InPbBi (Cm)

This crystal was derived from InSnSb (Cm) by replacing Sn by Ge, then replacing Sb by Bi, then replacing Ge by Pb.

The geometry is from PBEsol (our DFT code, 420 eV cutoff) under symmetry constraints. Values from the hybrid HSE06 (our DFT code), the machine-learned potential PET-OMAD-S and r2SCAN (our DFT code) follow a separate relaxation.

Computing times, on virtual CPUs of a shared AMD EPYC server
Method | k-points | One run
PBEsol (our DFT code) | 9×9×5 | 3 min on 1 CPU
TM (VASP) | 9×9×5 | not given
r2SCAN (our DFT code) | 9×9×5 | 2.4 min on 1 CPU
HSE06 (our DFT code) | 7×7×4 | 5.2 min on 4 CPUs
PET-OMAD-S | n/a | under 1 s on 1 CPU
One run is the wall time to compute the 6-atom cell from scratch, at fixed geometry with those k-points, plus any analysis of its bands, orbitals and charges, which differs between methods.

HSE06 tends to make a metal's bands too wide and its moments too large, so a GGA is often nearer to measurement. The density of states is a broadened average over interpolated bands, and can be 20% or more from the value at the Fermi level itself.

Property | PBEsol | HSE06 | PET-OMAD-S | r2SCAN
Formation energy (eV/atom) | 0.040 | 0.044 | 0.034 | 0.023
Volume per atom (Å³) | 29.84 | 30.77 | 29.86 | 31.00
Bulk modulus (GPa) | n/a | n/a | 43 | 40
Density of states at E_F (states/eV per atom) | 0.51 | 0.43 | n/a | 0.49
Shear modulus (GPa) | n/a | n/a | 16 | 14
Debye temperature from elasticity (K) | n/a | n/a | 139 | 129
Highest phonon at Γ (cm⁻¹) | n/a | n/a | 98 | 103

It has no band gap in PBEsol. It has none in HSE06 either.

At 0 K, r2SCAN finds no imaginary vibration at the zone centre. In PBEsol it is unstable against its elements.

The crystal is monoclinic, Cm (No. 8), with a = 6.707 Å, b = 6.268 Å, c = 8.686 Å, β = 101.3°. Its sites are In 2a (0.962, 0, 0.959), 2a (0.115, 0, 0.631); Pb 2a (0.289, 0, 0.304), 2a (0.450, 0, 0.958); Bi 2a (0.633, 0, 0.635), 2a (0.800, 0, 0.286).